Relaxed structures: Pt4Zn3Al

In Pt4Zn3Al, every Pt atom was replaced by Ni, Cu or Rh. Each began in the structure of Pt4Zn3Al, and the atoms and the lattice relaxed within its symmetry.

Pt4Zn3Al (I4/mmm), relaxed in optPBE-vdW (VASP):
{"group": "I4/mmm", "cell": {"a": 4.079, "c": 14.24}, "sites": [["Al", "2b", 0, 0, 0.5], ["Pt", "8g", 0, 0.5, 0.1213], ["Zn", "2a", 0, 0, 0], ["Zn", "4e", 0, 0, 0.2483]]}

Pt4Zn3Al (I4/mmm), relaxed in LDA (VASP):
{"group": "I4/mmm", "cell": {"a": 3.981, "c": 13.899}, "sites": [["Al", "2b", 0, 0, 0.5], ["Pt", "8g", 0, 0.5, 0.1227], ["Zn", "2a", 0, 0, 0], ["Zn", "4e", 0, 0, 0.2485]]}

Pt4Zn3Al (I4/mmm), relaxed in WC (SIESTA):
{"group": "I4/mmm", "cell": {"a": 4.008, "c": 14.027}, "sites": [["Al", "2b", 0, 0, 0.5], ["Pt", "8g", 0, 0.5, 0.1231], ["Zn", "2a", 0, 0, 0], ["Zn", "4e", 0, 0, 0.2486]]}

Ni4Zn3Al (I4/mmm), relaxed in PBEsol (our DFT code):
{"group": "I4/mmm", "cell": {"a": 3.76, "c": 13.051}, "sites": [["Al", "2b", 0, 0, 0.5], ["Ni", "8g", 0, 0.5, 0.1238], ["Zn", "2a", 0, 0, 0], ["Zn", "4e", 0, 0, 0.2493]]}

Ni4Zn3Al (I4/mmm), relaxed in LDA (VASP):
{"group": "I4/mmm", "cell": {"a": 3.721, "c": 12.928}, "sites": [["Al", "2b", 0, 0, 0.5], ["Ni", "8g", 0, 0.5, 0.124], ["Zn", "2a", 0, 0, 0], ["Zn", "4e", 0, 0, 0.2493]]}

Ni4Zn3Al (I4/mmm), relaxed in HSE06 (our DFT code):
{"group": "I4/mmm", "cell": {"a": 3.837, "c": 12.82}, "sites": [["Al", "2b", 0, 0, 0.5], ["Ni", "8g", 0, 0.5, 0.1221], ["Zn", "2a", 0, 0, 0], ["Zn", "4e", 0, 0, 0.2493]]}

Cu4Zn3Al (I4/mmm), relaxed in PBEsol (our DFT code):
{"group": "I4/mmm", "cell": {"a": 4.1, "c": 11.817}, "sites": [["Al", "2b", 0, 0, 0.5], ["Cu", "8g", 0, 0.5, 0.1253], ["Zn", "2a", 0, 0, 0], ["Zn", "4e", 0, 0, 0.2497]]}

Cu4Zn3Al (I4/mmm), relaxed in LDA (VASP):
{"group": "I4/mmm", "cell": {"a": 4.036, "c": 11.826}, "sites": [["Al", "2b", 0, 0, 0.5], ["Cu", "8g", 0, 0.5, 0.1256], ["Zn", "2a", 0, 0, 0], ["Zn", "4e", 0, 0, 0.2497]]}

Cu4Zn3Al (I4/mmm), relaxed in HSE06 (our DFT code):
{"group": "I4/mmm", "cell": {"a": 4.161, "c": 12.047}, "sites": [["Al", "2b", 0, 0, 0.5], ["Cu", "8g", 0, 0.5, 0.1243], ["Zn", "2a", 0, 0, 0], ["Zn", "4e", 0, 0, 0.2503]]}

Cu4Zn3Al (I4/mmm), relaxed in WC (SIESTA):
{"group": "I4/mmm", "cell": {"a": 4.086, "c": 11.748}, "sites": [["Al", "2b", 0, 0, 0.5], ["Cu", "8g", 0, 0.5, 0.1258], ["Zn", "2a", 0, 0, 0], ["Zn", "4e", 0, 0, 0.2485]]}

Rh4Zn3Al (I4/mmm), relaxed in PBEsol (our DFT code):
{"group": "I4/mmm", "cell": {"a": 4.2, "c": 11.89}, "sites": [["Al", "2b", 0, 0, 0.5], ["Rh", "8g", 0, 0.5, 0.1238], ["Zn", "2a", 0, 0, 0], ["Zn", "4e", 0, 0, 0.249]]}

Rh4Zn3Al (I4/mmm), relaxed in optPBE-vdW (VASP):
{"group": "I4/mmm", "cell": {"a": 4.272, "c": 12.112}, "sites": [["Al", "2b", 0, 0, 0.5], ["Rh", "8g", 0, 0.5, 0.1231], ["Zn", "2a", 0, 0, 0], ["Zn", "4e", 0, 0, 0.2489]]}

Rh4Zn3Al (I4/mmm), relaxed in LDA (VASP):
{"group": "I4/mmm", "cell": {"a": 4.172, "c": 11.806}, "sites": [["Al", "2b", 0, 0, 0.5], ["Rh", "8g", 0, 0.5, 0.124], ["Zn", "2a", 0, 0, 0], ["Zn", "4e", 0, 0, 0.2489]]}

Rh4Zn3Al (I4/mmm), relaxed in HSE06 (our DFT code):
{"group": "I4/mmm", "cell": {"a": 4.216, "c": 11.96}, "sites": [["Al", "2b", 0, 0, 0.5], ["Rh", "8g", 0, 0.5, 0.1229], ["Zn", "2a", 0, 0, 0], ["Zn", "4e", 0, 0, 0.2488]]}

Rh4Zn3Al (I4/mmm), relaxed in WC (SIESTA):
{"group": "I4/mmm", "cell": {"a": 4.207, "c": 11.899}, "sites": [["Al", "2b", 0, 0, 0.5], ["Rh", "8g", 0, 0.5, 0.1242], ["Zn", "2a", 0, 0, 0], ["Zn", "4e", 0, 0, 0.2483]]}

Ni4Zn3Al (I4/mmm), held on the lattice of Pt4Zn3Al, relaxed in r2SCAN (our DFT code):
{"group": "I4/mmm", "cell": {"a": 4.026, "c": 13.996}, "sites": [["Al", "2b", 0, 0, 0.5], ["Ni", "8g", 0, 0.5, 0.1209], ["Zn", "2a", 0, 0, 0], ["Zn", "4e", 0, 0, 0.2485]]}

Ni4Zn3Al (I4/mmm), held on the lattice of Pt4Zn3Al, relaxed in PBEsol (our DFT code):
{"group": "I4/mmm", "cell": {"a": 4.003, "c": 13.992}, "sites": [["Al", "2b", 0, 0, 0.5], ["Ni", "8g", 0, 0.5, 0.1216], ["Zn", "2a", 0, 0, 0], ["Zn", "4e", 0, 0, 0.2486]]}

Ni4Zn3Al (I4/mmm), held on the lattice of Pt4Zn3Al, relaxed in LDA (VASP):
{"group": "I4/mmm", "cell": {"a": 3.981, "c": 13.899}, "sites": [["Al", "2b", 0, 0, 0.5], ["Ni", "8g", 0, 0.5, 0.1219], ["Zn", "2a", 0, 0, 0], ["Zn", "4e", 0, 0, 0.2485]]}

Ni4Zn3Al (I4/mmm), held on the lattice of Pt4Zn3Al, relaxed in HSE06 (our DFT code):
{"group": "I4/mmm", "cell": {"a": 4.031, "c": 14.042}, "sites": [["Al", "2b", 0, 0, 0.5], ["Ni", "8g", 0, 0.5, 0.118], ["Zn", "2a", 0, 0, 0], ["Zn", "4e", 0, 0, 0.2483]]}

Ni4Zn3Al (I4/mmm), held on the lattice of Pt4Zn3Al, relaxed in WC (SIESTA):
{"group": "I4/mmm", "cell": {"a": 4.008, "c": 14.027}, "sites": [["Al", "2b", 0, 0, 0.5], ["Ni", "8g", 0, 0.5, 0.1214], ["Zn", "2a", 0, 0, 0], ["Zn", "4e", 0, 0, 0.2493]]}
